Relaxed structures: Zn2InSb2

Films of Zn2InSb2 with (11-20) faces were cut to different thicknesses. Each has the bulk's composition, and bare surfaces. Indices refer to the conventional cell of the ordered crystal (P-3m1). The in-plane lattice was held at the bulk's, and all atoms relaxed.

The (11-20) surface of Zn2InSb2 (P-3m1), 4.3 Å film, relaxed in r2SCAN:
10
Lattice="7.5874 0 0 0 7.5571 0 0 0 15.1604" pbc="T T F"
Sb 1.947 1.267 6.156
Sb 5.64 6.29 6.156
Zn 4.605 1.016 7.101
In 0 3.779 7.073
Zn 2.982 6.541 7.101
In 0 0 8.087
Zn 2.982 2.763 8.06
Zn 4.605 4.794 8.06
Sb 5.64 2.512 9.004
Sb 1.947 5.045 9.004

The (11-20) surface of Zn2InSb2 (P-3m1), 4.3 Å film, relaxed in PBEsol:
10
Lattice="7.5144 0 0 0 7.4843 0 0 0 15.1604" pbc="T T F"
Sb 1.919 1.265 6.141
Sb 5.595 6.219 6.141
Zn 4.571 1.011 7.093
In 0 3.742 7.079
Zn 2.943 6.473 7.093
In 0 0 8.081
Zn 2.943 2.731 8.068
Zn 4.571 4.754 8.068
Sb 5.595 2.477 9.02
Sb 1.919 5.008 9.02

The (11-20) surface of Zn2InSb2 (P-3m1), 6.5 Å film, relaxed in r2SCAN:
15
Lattice="7.5874 0 0 0 7.5571 0 0 0 17.3208" pbc="T T F"
Sb 1.855 1.022 6.291
Sb 5.732 6.535 6.291
In 0 3.779 6.464
Zn 4.441 1.221 6.92
Zn 3.146 6.336 6.92
In 0 0 8.66
Zn 2.546 2.167 8.66
Sb 5.701 2.764 8.66
Sb 1.887 4.793 8.66
Zn 5.042 5.39 8.66
Zn 4.441 1.221 10.401
Zn 3.146 6.336 10.401
In 0 3.779 10.857
Sb 1.855 1.022 11.03
Sb 5.732 6.535 11.03

The (11-20) surface of Zn2InSb2 (P-3m1), 6.5 Å film, relaxed in PBEsol:
15
Lattice="7.5144 0 0 0 7.4843 0 0 0 17.3208" pbc="T T F"
Sb 1.815 1.031 6.272
Sb 5.699 6.453 6.272
In 0 3.742 6.521
Zn 4.396 1.207 6.894
Zn 3.119 6.277 6.894
In 0 0 8.66
Zn 2.513 2.097 8.66
Sb 5.615 2.739 8.66
Sb 1.9 4.745 8.66
Zn 5.001 5.387 8.66
Zn 4.396 1.207 10.427
Zn 3.119 6.277 10.427
In 0 3.742 10.8
Sb 1.815 1.031 11.048
Sb 5.699 6.453 11.048

The (11-20) surface of Zn2InSb2 (P-3m1), 8.6 Å film, relaxed in r2SCAN:
20
Lattice="7.5874 0 0 0 7.5571 0 0 0 19.4813" pbc="T T F"
Sb 2.018 1.369 6.085
Sb 5.569 6.188 6.085
In 0 3.779 6.832
Zn 4.591 1.015 6.976
Zn 2.996 6.542 6.976
In 0 0 7.887
Zn 2.868 2.581 8.386
Zn 4.719 4.976 8.386
Sb 5.732 2.447 8.848
Sb 1.856 5.11 8.848
Sb 1.856 1.332 10.633
Sb 5.732 6.225 10.633
Zn 4.719 1.197 11.095
Zn 2.868 6.36 11.095
In 0 3.779 11.594
Zn 2.996 2.764 12.505
Zn 4.591 4.794 12.505
In 0 0 12.649
Sb 5.569 2.41 13.396
Sb 2.018 5.147 13.396

The (11-20) surface of Zn2InSb2 (P-3m1), 8.6 Å film, relaxed in PBEsol:
20
Lattice="7.5144 0 0 0 7.4843 0 0 0 19.4813" pbc="T T F"
Sb 2.019 1.397 6.101
Sb 5.496 6.087 6.101
In 0 3.742 6.905
Zn 4.592 0.989 7.022
Zn 2.922 6.495 7.022
In 0 0 7.897
Zn 2.908 2.599 8.373
Zn 4.607 4.885 8.373
Sb 5.715 2.41 8.93
Sb 1.8 5.074 8.93
Sb 1.8 1.332 10.552
Sb 5.715 6.153 10.552
Zn 4.607 1.143 11.109
Zn 2.908 6.341 11.109
In 0 3.742 11.584
Zn 2.922 2.753 12.46
Zn 4.592 4.731 12.46
In 0 0 12.577
Sb 5.496 2.345 13.38
Sb 2.019 5.139 13.38
